Computed properties of Mg2Pd8Zn (P4/mmm)

The starting structure is a calculated one from the Alexandria database (agm005891292).

Our DFT code relaxed the cell in r2SCAN, with our DFT code's soft PAW datasets, plane waves to 500 eV, Gaussian smearing of 0.1 eV. A copy was also relaxed with PBEsol (our DFT code), the machine-learned potential PET-OMat-S and the hybrid HSE06 (our DFT code).

Computing times, on virtual CPUs of a shared AMD EPYC server
Method | k-points | One run
r2SCAN (our DFT code) | 8×8×3 | 57 s on 1 CPU
r2SCAN (VASP) | 8×8×3 | not given
PBEsol (our DFT code) | 8×8×3 | 35 s on 1 CPU
r2SCAN+SOC (our DFT code) | 8×8×3 | 53 s on 2 CPUs
HSE06 (our DFT code) | 8×8×3 | 56 s on 8 CPUs
PET-OMat-S | n/a | under 1 s on 1 CPU
One run is the wall time to compute the 11-atom cell from scratch, at fixed geometry with those k-points, plus any analysis of its bands, orbitals and charges, which differs between methods.

HSE06 tends to make a metal's bands too wide and its moments too large, so a GGA is often nearer to measurement. The density of states is a broadened average over interpolated bands, and can be 20% or more from the value at the Fermi level itself.

The crystal is tetragonal (P4/mmm). Its primitive cell in extended XYZ format, in Å:
11
Lattice="3.9686 0 0 0 3.9686 0 0 0 10.8418" pbc="T T T"
Mg 0 0 3.516
Mg 0 0 7.326
Zn 0 0 0
Pd 0 1.984 5.421
Pd 1.984 0 5.421
Pd 1.984 1.984 3.473
Pd 1.984 1.984 7.369
Pd 0 1.984 1.538
Pd 0 1.984 9.304
Pd 1.984 0 1.538
Pd 1.984 0 9.304

At 0 K, PBEsol finds no imaginary vibration at the zone centre.

Formation energy (eV/atom): r2SCAN gives −0.387, PBEsol gives −0.353, PET-OMat-S gives −0.389, HSE06 gives −0.505
Bulk modulus (GPa): PBEsol gives 147, PET-OMat-S gives 123, HSE06 gives 126
Density of states within 0.4 eV of E_F (states/eV per atom): r2SCAN gives 0.68, PBEsol gives 0.73, HSE06 gives 0.53
Shear modulus (GPa): PBEsol gives 40, PET-OMat-S gives 26